Computed properties of Ti6C2O (P42/mnm)

The starting structure is a calculated one from the Open Quantum Materials Database.

How was it computed?
r2SCAN: meta-GGA DFT (our DFT code), gave the structure
HSE06: hybrid DFT (our DFT code), at the r2SCAN geometry
PBEsol: plane-wave DFT (our DFT code), relaxed for itself

Computing times, on virtual CPUs of a shared AMD EPYC server
Method | k-points | One run
r2SCAN (our DFT code) | 6×6×3 | 38 s on 1 CPU
r2SCAN (VASP) | 6×6×3 | not given
PBEsol (our DFT code) | 6×6×3 | 26 s on 1 CPU
r2SCAN+D3(BJ)-ATM (our DFT code) | 6×6×3 | 49 s on 2 CPUs
rMS-RPBEl (VASP) | 6×6×3 | not given
HSE06 (our DFT code) | 6×6×3 | 47 s on 6 CPUs
HSEsol (our DFT code) | 6×6×3 | 47 s on 6 CPUs
PBEsol+DMFT (w2dynamics) | 8×8×4 | not given
One run is the wall time to compute the 18-atom cell from scratch, at fixed geometry with those k-points, plus any analysis of its bands, orbitals and charges, which differs between methods. DMFT's k-points and times are for primitive cells, which can have fewer atoms, and one run covers its bands and all the iterations of its loop.

The formation energy's elemental references include diamond-cubic C. HSE06 tends to make a metal's bands too wide and its moments too large, so a GGA is often nearer to measurement. The density of states is a broadened average over interpolated bands, and can be 20% or more from the value at the Fermi level itself.

Where are the atoms?
The crystal is tetragonal (P42/mnm). Its primitive cell in POSCAR format:
Ti6C2O
1.0
4.9891 0 0
0 4.9891 0
0 0 9.2317
C O Ti
4 2 12
Direct
0 0 0.331
0 0 0.669
0.5 0.5 0.831
0.5 0.5 0.169
0 0 0
0.5 0.5 0.5
0.2988 0.2988 0
0.7012 0.7012 0
0.2012 0.7988 0.5
0.7988 0.2012 0.5
0.296 0.296 0.3357
0.704 0.704 0.6643
0.204 0.796 0.8357
0.796 0.204 0.1643
0.704 0.704 0.3357
0.296 0.296 0.6643
0.796 0.204 0.8357
0.204 0.796 0.1643

What is known of its stability?
At 0 K, PBEsol finds no imaginary vibration at the zone centre.

What does the calculation predict?
Formation energy (eV/atom): r2SCAN gives −1.216, PBEsol gives −1.157
Volume per atom (Å³): r2SCAN gives 12.77, PBEsol gives 12.50
Bulk modulus (GPa): PBEsol gives 198
Density of states within 0.4 eV of E_F (states/eV per atom): r2SCAN gives 0.52, HSE06 gives 0.38, PBEsol gives 0.57
Shear modulus (GPa): PBEsol gives 120
Debye temperature from elasticity (K): PBEsol gives 710

It has no band gap in r2SCAN, and the states at the Fermi level are mainly Ti d. It has none in HSE06 or HSEsol either. Dynamical mean-field theory (PBEsol+DMFT in w2dynamics; U = 4.6 eV and J = 0.57 eV on Ti d; a static U of 8 eV on O p) describes the paramagnet at 600 K. Such results depend on U and J, and some true Mott insulators stay metals. The paramagnet is a Fermi liquid. It has a mass enhancement of 1.2 and no large unscreened d moment.